Crystal record: FeCo3Pt4Ni6 (Pm)

FeCo3Pt4Ni6 was modelled from Co2Pt2Ni3 (R-3m; itself made from Ni by substitution) by replacing 25% of the Co by Fe in an ordered pattern.

The geometry is from PBEsol (our DFT code, 420 eV cutoff) under symmetry constraints. Single-point runs followed with the hybrid HSE06 (our DFT code). Values from the machine-learned potential MACE-MPA-0 follow a separate relaxation.

Computing times, on virtual CPUs of a shared AMD EPYC server
Method | k-points | One run
PBEsol (our DFT code) | 13×8×3 | 2.4 min on 4 CPUs
r2SCAN (VASP) | 13×8×3 | not given
HSE06 (our DFT code) | 12×8×3 | 5.1 min on 16 CPUs
MACE-MPA-0 | n/a | under 1 s on 1 CPU
One run is the wall time to compute the 14-atom cell from scratch, at fixed geometry with those k-points, plus any analysis of its bands, orbitals and charges, which differs between methods.

HSE06 tends to make a metal's bands too wide and its moments too large, so a GGA is often nearer to measurement. Bulk FeCo3Pt4Ni6 was computed with parallel spins. At its relaxed geometry under PBEsol, the lower of two antiparallel starts ends within 15 meV per magnetic atom, so the true order is left open.

The crystal is monoclinic (Pm). Its primitive cell in extended XYZ format, in Å:
14
Lattice="2.2638 1.307 0 2.2551 -3.906 0.0052 -0.76 1.3163 -14.4227" pbc="T T T"
Fe 1.503 -2.603 -1.927
Co 1.509 0.001 -1.948
Co -0.006 0.011 -12.467
Co 2.252 -1.287 -12.475
Ni -0.752 1.302 -14.418
Ni 1.493 0.029 -14.4
Ni -0.004 0.007 -6.274
Ni 2.255 -1.292 -6.261
Ni 1.498 -2.594 -8.163
Ni 1.503 0.011 -8.167
Pt 3.008 -2.597 -4.095
Pt 0.748 -1.295 -4.094
Pt 0.75 1.315 -10.33
Pt 0.746 -1.292 -10.328

At 0 K, MACE-MPA-0 finds no imaginary vibration at the zone centre. In PBEsol it is unstable against its elements.

Formation energy (eV/atom): PBEsol gives 0.029, MACE-MPA-0 gives 0.014
Spin moment per atom (μB): PBEsol gives 0.94, HSE06 gives 1.09
Volume per atom (Å³): PBEsol gives 12.14, MACE-MPA-0 gives 12.79
Bulk modulus (GPa): MACE-MPA-0 gives 209

It has no band gap in PBEsol, and the states at the Fermi level are mainly Ni d and Co d. It has none in HSE06 either.